Relaxed structures: FeBiO4

In FeBiO4, every Bi atom was replaced by As or Sb. Each began in the structure of FeBiO4, and the atoms and the lattice relaxed within its symmetry.

FeBiO4 (I41md), spin-polarized, relaxed in PBEsol (VASP):
{"group": "I4_1md", "cell": {"a": 6.845, "c": 6.27}, "sites": [["Bi", "4a", 0, 0, 0.7396], ["Fe", "4a", 0, 0, 0.2364], ["O", "8b", 0, 0.3142, 0.278], ["O", "8b", 0, 0.3168, 0.7091]]}

FeSbO4 (I41md), spin-polarized, relaxed in r2SCAN (VASP):
{"group": "I4_1md", "cell": {"a": 6.551, "c": 6.046}, "sites": [["Fe", "4a", 0, 0, 0.2335], ["O", "8b", 0, 0.3082, 0.7385], ["O", "8b", 0, 0.309, 0.2478], ["Sb", "4a", 0, 0, 0.7441]]}

FeSbO4 (I41md), spin-polarized, relaxed in PBEsol (VASP):
{"group": "I4_1md", "cell": {"a": 6.56, "c": 6.042}, "sites": [["Fe", "4a", 0, 0, 0.2339], ["O", "8b", 0, 0.3095, 0.2535], ["O", "8b", 0, 0.3099, 0.7328], ["Sb", "4a", 0, 0, 0.7436]]}

FeSbO4 (I41md), held on the lattice of FeBiO4, spin-polarized, relaxed in PBEsol (VASP) (doubtful: two programs disagree under PBEsol):
{"group": "I4_1md", "cell": {"a": 6.845, "c": 6.27}, "sites": [["Fe", "4a", 0, 0, 0.2312], ["O", "8b", 0, 0.3129, 0.732], ["O", "8b", 0, 0.32, 0.257], ["Sb", "4a", 0, 0, 0.7408]]}
